Relaxed structures: GeSi2N4

One point defect at a time was put into GeSi2N4: N vacancy (site 5 of 8); Si vacancy (site 4 of 4); Ge vacancy (site 2 of 2). The perfect cell has 28 atoms. Its lattice was held, and the atoms relaxed.

A neutral Si vacancy (site 4 of 4) in GeSi2N4 (Pm), 28-atom cell, spin-polarized, relaxed in PBEsol (VASP):
27
Lattice="0 -5.934 0 7.766 0 -0.0001 3.8543 2.967 6.7327" pbc="T T T"
N 5.343 -2.786 0.11
N 5.343 -0.181 0.11
Si 5.301 -1.483 1.204
Ge 2.202 -4.45 1.587
Ge 2.212 -1.483 1.577
N 1.26 -2.96 1.969
N 1.26 -0.007 1.969
N 3.908 -1.483 2.285
N 6.663 -1.483 2.289
N 3.835 -4.45 2.365
N 6.669 -4.45 2.42
Si 7.471 -2.971 2.72
Si 7.471 0.004 2.72
Si 4.075 -1.483 4.027
Si 4.134 1.483 4.042
N 7.832 -2.934 4.419
N 7.832 -0.033 4.419
N 4.873 -2.953 4.506
N 4.873 -0.014 4.506
N 10.239 -1.483 4.715
N 10.26 1.483 4.664
Si 9.403 -2.971 5.164
Si 9.403 0.004 5.164
Ge 6.401 -2.96 5.536
Ge 6.401 -0.007 5.536
N 6.386 -1.483 6.545
N 6.343 1.483 6.523
